Relaxed structures: BiFeO3

In BiFeO3, one Bi atom in 6 was replaced by Ge or Pb. All runs used one cell of 30 atoms, in which the atoms and the lattice relaxed.

Ge substituting for Bi in BiFeO3 (R3c), 1 in 6, spin-polarized, relaxed in PBE (VASP):
30
Lattice="-2.763 4.7856 0 -2.763 -4.7856 0 0 0 14.055" pbc="T T T"
Fe -2.763 1.595 0.78
O -1.517 0.407 1.685
O -4.415 1.11 1.685
O -2.357 3.268 1.685
Bi -2.763 -1.595 2.309
Fe 0 0 3.159
O -3.305 -3.081 4.002
O -1.205 -1.322 4.002
O -3.779 -0.383 4.002
Bi -2.763 1.595 4.753
Fe -2.763 -1.595 5.516
O -1.878 -3.218 6.419
O -4.611 -1.55 6.419
O -1.8 -0.017 6.419
Ge 0 0 7.276
Fe -2.763 1.595 7.735
O -4.047 0.339 8.587
O -1.033 1.111 8.587
O -3.209 3.335 8.587
Bi -2.763 -1.595 9.262
Fe 0 0 10.146
O -2.343 -3.112 11.008
O -4.286 -1.201 11.008
O -1.66 -0.473 11.008
Bi -2.763 1.595 11.686
Fe -2.763 -1.595 12.448
O -3.167 0.071 13.377
O -1.241 2.008 13.377
O -3.881 2.707 13.377
Bi 0 0 14.041

Pb substituting for Bi in BiFeO3 (R3c), 1 in 6, spin-polarized, relaxed in PBE (VASP):
30
Lattice="-2.7995 4.8489 0 -2.7995 -4.8489 0 0 0 13.9757" pbc="T T T"
Fe -2.8 1.616 0.769
O -1.53 0.423 1.666
O -4.467 1.114 1.666
O -2.401 3.312 1.666
Bi -2.8 -1.616 2.269
Fe 0 0 3.078
O -3.163 -3.135 3.98
O -1.303 -1.172 3.98
O -3.933 -0.542 3.98
Bi -2.8 1.616 4.63
Fe -2.8 -1.616 5.383
O -2.586 0.032 6.251
O -4.278 2.224 6.251
O -1.534 2.593 6.251
Pb 0 0 6.846
Fe -2.8 1.616 7.892
O -4.031 0.434 8.729
O -1.16 1.141 8.729
O -3.207 3.274 8.729
Bi -2.8 -1.616 9.325
Fe 0 0 10.046
O -2.382 -3.16 11.007
O -4.346 -1.206 11.007
O -1.671 -0.482 11.007
Bi -2.8 1.616 11.597
Fe -2.8 -1.616 12.44
O -3.221 0.08 13.327
O -1.259 2.02 13.327
O -3.919 2.749 13.327
Bi 0 0 13.921
